Relaxed structures: Pb4HgSe5

In Pb4HgSe5, every Pb atom was replaced by Mg, Zn, Cd or Sn. Each began in the structure of Pb4HgSe5, and the atoms and the lattice relaxed within its symmetry.

Pb4HgSe5 (I4/mmm), unstable to distortion according to a learned potential, relaxed in GAM (VASP):
{"group": "I4/mmm", "cell": {"a": 4.504, "c": 31.311}, "sites": [["Hg", "2a", 0, 0, 0], ["Pb", "4e", 0, 0, 0.2009], ["Pb", "4e", 0, 0, 0.4052], ["Se", "2b", 0, 0, 0.5], ["Se", "4e", 0, 0, 0.0931], ["Se", "4e", 0, 0, 0.2986]]}

Mg4HgSe5 (I4/mmm), relaxed in PBEsol (VASP):
{"group": "I4/mmm", "cell": {"a": 3.876, "c": 27.919}, "sites": [["Hg", "2a", 0, 0, 0], ["Mg", "4e", 0, 0, 0.2018], ["Mg", "4e", 0, 0, 0.3966], ["Se", "2b", 0, 0, 0.5], ["Se", "4e", 0, 0, 0.1045], ["Se", "4e", 0, 0, 0.299]]}

Cd4HgSe5 (I4/mmm), unstable to distortion according to a learned potential, relaxed in r2SCAN (VASP):
{"group": "I4/mmm", "cell": {"a": 4.015, "c": 28.813}, "sites": [["Cd", "4e", 0, 0, 0.2004], ["Cd", "4e", 0, 0, 0.3983], ["Hg", "2a", 0, 0, 0], ["Se", "2b", 0, 0, 0.5], ["Se", "4e", 0, 0, 0.1021], ["Se", "4e", 0, 0, 0.2997]]}

Cd4HgSe5 (I4/mmm), unstable to distortion according to a learned potential, relaxed in PBEsol (VASP):
{"group": "I4/mmm", "cell": {"a": 3.981, "c": 28.413}, "sites": [["Cd", "4e", 0, 0, 0.2003], ["Cd", "4e", 0, 0, 0.3988], ["Hg", "2a", 0, 0, 0], ["Se", "2b", 0, 0, 0.5], ["Se", "4e", 0, 0, 0.1016], ["Se", "4e", 0, 0, 0.2998]]}

Cd4HgSe5 (I4/mmm), unstable to distortion according to a learned potential, relaxed in GAM (VASP):
{"group": "I4/mmm", "cell": {"a": 4.165, "c": 30.015}, "sites": [["Cd", "4e", 0, 0, 0.2001], ["Cd", "4e", 0, 0, 0.3974], ["Hg", "2a", 0, 0, 0], ["Se", "2b", 0, 0, 0.5], ["Se", "4e", 0, 0, 0.1035], ["Se", "4e", 0, 0, 0.2993]]}

Sn4HgSe5 (I4/mmm), unstable to distortion according to a learned potential, relaxed in PBEsol (VASP):
{"group": "I4/mmm", "cell": {"a": 4.143, "c": 29.812}, "sites": [["Hg", "2a", 0, 0, 0], ["Se", "2b", 0, 0, 0.5], ["Se", "4e", 0, 0, 0.102], ["Se", "4e", 0, 0, 0.301], ["Sn", "4e", 0, 0, 0.1989], ["Sn", "4e", 0, 0, 0.4022]]}

Sn4HgSe5 (I4/mmm), unstable to distortion according to a learned potential, relaxed in GAM (VASP):
{"group": "I4/mmm", "cell": {"a": 4.345, "c": 32.068}, "sites": [["Hg", "2a", 0, 0, 0], ["Se", "2b", 0, 0, 0.5], ["Se", "4e", 0, 0, 0.1053], ["Se", "4e", 0, 0, 0.3042], ["Sn", "4e", 0, 0, 0.1951], ["Sn", "4e", 0, 0, 0.3991]]}

Sn4HgSe5 (I4/mmm), held on the lattice of Pb4HgSe5, relaxed in PBEsol (VASP):
{"group": "I4/mmm", "cell": {"a": 4.284, "c": 29.891}, "sites": [["Hg", "2a", 0, 0, 0], ["Se", "2b", 0, 0, 0.5], ["Se", "4e", 0, 0, 0.1006], ["Se", "4e", 0, 0, 0.3009], ["Sn", "4e", 0, 0, 0.1986], ["Sn", "4e", 0, 0, 0.4022]]}

Sn4HgSe5 (I4/mmm), held on the lattice of Pb4HgSe5, relaxed in GAM (VASP):
{"group": "I4/mmm", "cell": {"a": 4.505, "c": 31.32}, "sites": [["Hg", "2a", 0, 0, 0], ["Se", "2b", 0, 0, 0.5], ["Se", "4e", 0, 0, 0.1036], ["Se", "4e", 0, 0, 0.3043], ["Sn", "4e", 0, 0, 0.1955], ["Sn", "4e", 0, 0, 0.3991]]}
